Relaxed structures: AgZn2Ga

Shear strain was applied to AgZn2Ga between [1-100] and [11-20]. The strain is the decrease of the right angle between them, in hundredths of a radian. Indices refer to the conventional cell of the ordered crystal (R3m). Only the atoms relaxed in the strained cells.

AgZn2Ga (R3m), relaxed in N12 (VASP):
{"group": "R3m", "cell": {"a": 2.921, "c": 25.71}, "sites": [["Ag", "3a", 0, 0, 0], ["Ga", "3a", 0, 0, 0.1664], ["Zn", "3a", 0, 0, 0.5827], ["Zn", "3a", 0, 0, 0.7501]]}

AgZn2Ga (R3m), relaxed in HSE06 (our DFT code):
{"group": "R3m", "cell": {"a": 2.982, "c": 25.706}, "sites": [["Ag", "3a", 0, 0, 0.0001], ["Ga", "3a", 0, 0, 0.1665], ["Zn", "3a", 0, 0, 0.5822], ["Zn", "3a", 0, 0, 0.7505]]}

AgZn2Ga (R3m), relaxed in HISS (our DFT code):
{"group": "R3m", "cell": {"a": 2.966, "c": 25.617}, "sites": [["Ag", "3a", 0, 0, 0.9998], ["Ga", "3a", 0, 0, 0.8336], ["Zn", "3a", 0, 0, 0.2491], ["Zn", "3a", 0, 0, 0.4182]]}

AgZn2Ga (R3m), relaxed in LDA (CP2K):
{"group": "R3m", "cell": {"a": 2.881, "c": 25.243}, "sites": [["Ag", "3a", 0, 0, 0], ["Ga", "3a", 0, 0, 0.8336], ["Zn", "3a", 0, 0, 0.2501], ["Zn", "3a", 0, 0, 0.4171]]}

AgZn2Ga (R3m), +1.12% shear strain between [1-100] and [11-20], relaxed in r2SCAN (our DFT code):
4
Lattice="-2.536 -1.4736 0 2.5197 -1.4453 0 0.8508 1.4642 8.5835" pbc="T T T"
Ag -0.016 -2.911 0.002
Zn 0.834 -1.455 2.147
Ga 0 -0.002 4.285
Zn 1.686 0.003 6.424

AgZn2Ga (R3m), +1.12% shear strain between [1-100] and [11-20], relaxed in PBEsol (our DFT code):
4
Lattice="-2.5213 -1.465 0 2.505 -1.4369 0 0.8458 1.4557 8.5319" pbc="T T T"
Ag -0.016 -2.894 0.001
Zn 0.83 -1.448 2.126
Ga 0 -0.002 4.259
Zn 1.676 0.005 6.394

AgZn2Ga (R3m), +1.12% shear strain between [1-100] and [11-20], relaxed in N12 (VASP):
4
Lattice="-2.5374 -1.4744 0 2.521 -1.4461 0 0.8512 1.4649 8.5704" pbc="T T T"
Ag -0.016 -2.913 0
Zn 0.835 -1.455 2.145
Ga 0 -0.002 4.28
Zn 1.687 0.004 6.413

AgZn2Ga (R3m), +1.12% shear strain between [1-100] and [11-20], relaxed in HSE06 (our DFT code):
4
Lattice="-2.5914 -1.5058 0 2.5747 -1.4769 0 0.8694 1.4962 8.5635" pbc="T T T"
Ag -0.017 -2.973 0.003
Zn 0.853 -1.489 2.154
Ga 0 -0.004 4.277
Zn 1.722 0.006 6.394

AgZn2Ga (R3m), +1.12% shear strain between [1-100] and [11-20], relaxed in HISS (our DFT code):
4
Lattice="-2.5771 -1.4975 0 2.5604 -1.4687 0 0.8646 1.4879 8.5397" pbc="T T T"
Ag -0.017 -2.956 0.004
Zn 0.848 -1.479 2.157
Ga 0 -0.004 4.264
Zn 1.713 0.004 6.366

AgZn2Ga (R3m), +2.25% shear strain between [1-100] and [11-20], relaxed in r2SCAN (our DFT code):
4
Lattice="-2.5443 -1.4879 0 2.5114 -1.431 0 0.859 1.4689 8.5835" pbc="T T T"
Ag -0.033 -2.903 0.002
Zn 0.826 -1.449 2.145
Ga -0.001 -0.003 4.285
Zn 1.686 0.006 6.426

AgZn2Ga (R3m), +2.25% shear strain between [1-100] and [11-20], relaxed in PBEsol (our DFT code):
4
Lattice="-2.5295 -1.4792 0 2.4968 -1.4227 0 0.854 1.4604 8.5319" pbc="T T T"
Ag -0.033 -2.886 0.001
Zn 0.821 -1.444 2.124
Ga -0.001 -0.004 4.259
Zn 1.676 0.009 6.396

AgZn2Ga (R3m), +2.25% shear strain between [1-100] and [11-20], relaxed in N12 (VASP):
4
Lattice="-2.5456 -1.4887 0 2.5128 -1.4318 0 0.8595 1.4697 8.5704" pbc="T T T"
Ag -0.033 -2.905 0
Zn 0.827 -1.453 2.143
Ga -0.001 -0.004 4.28
Zn 1.687 0.01 6.415

AgZn2Ga (R3m), +3.38% shear strain between [1-100] and [11-20], relaxed in r2SCAN (our DFT code):
4
Lattice="-2.5525 -1.5022 0 2.5032 -1.4167 0 0.8673 1.4737 8.5835" pbc="T T T"
Ag -0.051 -2.895 0.002
Zn 0.818 -1.444 2.143
Ga -0.001 -0.004 4.284
Zn 1.688 0.007 6.428

AgZn2Ga (R3m), +3.38% shear strain between [1-100] and [11-20], relaxed in PBEsol (our DFT code):
4
Lattice="-2.5377 -1.4934 0 2.4886 -1.4085 0 0.8622 1.4651 8.5319" pbc="T T T"
Ag -0.05 -2.879 0.001
Zn 0.813 -1.44 2.122
Ga -0.001 -0.005 4.259
Zn 1.678 0.013 6.398

AgZn2Ga (R3m), +3.38% shear strain between [1-100] and [11-20], relaxed in N12 (VASP):
4
Lattice="-2.5539 -1.503 0 2.5045 -1.4175 0 0.8677 1.4745 8.5704" pbc="T T T"
Ag -0.05 -2.897 0
Zn 0.819 -1.45 2.141
Ga -0.001 -0.005 4.279
Zn 1.688 0.015 6.417

AgZn2Ga (R3m), +3.38% shear strain between [1-100] and [11-20], relaxed in HSE06 (our DFT code):
4
Lattice="-2.6083 -1.535 0 2.5579 -1.4477 0 0.8862 1.5059 8.5635" pbc="T T T"
Ag -0.053 -2.958 0.003
Zn 0.839 -1.48 2.147
Ga 0.001 -0.005 4.276
Zn 1.72 0.012 6.402

AgZn2Ga (R3m), +3.38% shear strain between [1-100] and [11-20], relaxed in HISS (our DFT code):
4
Lattice="-2.5938 -1.5265 0 2.5437 -1.4397 0 0.8813 1.4975 8.5397" pbc="T T T"
Ag -0.053 -2.939 0.004
Zn 0.834 -1.468 2.149
Ga 0.001 -0.005 4.263
Zn 1.711 0.007 6.375

AgZn2Ga (R3m), +3.38% shear strain between [1-100] and [11-20], relaxed in LDA (CP2K):
4
Lattice="-2.5198 -1.4829 0 2.4711 -1.3986 0 0.8562 1.4548 8.4144" pbc="T T T"
Ag -0.049 -2.859 0.001
Zn 0.808 -1.428 2.099
Ga -0.001 -0.005 4.201
Zn 1.665 0.011 6.303
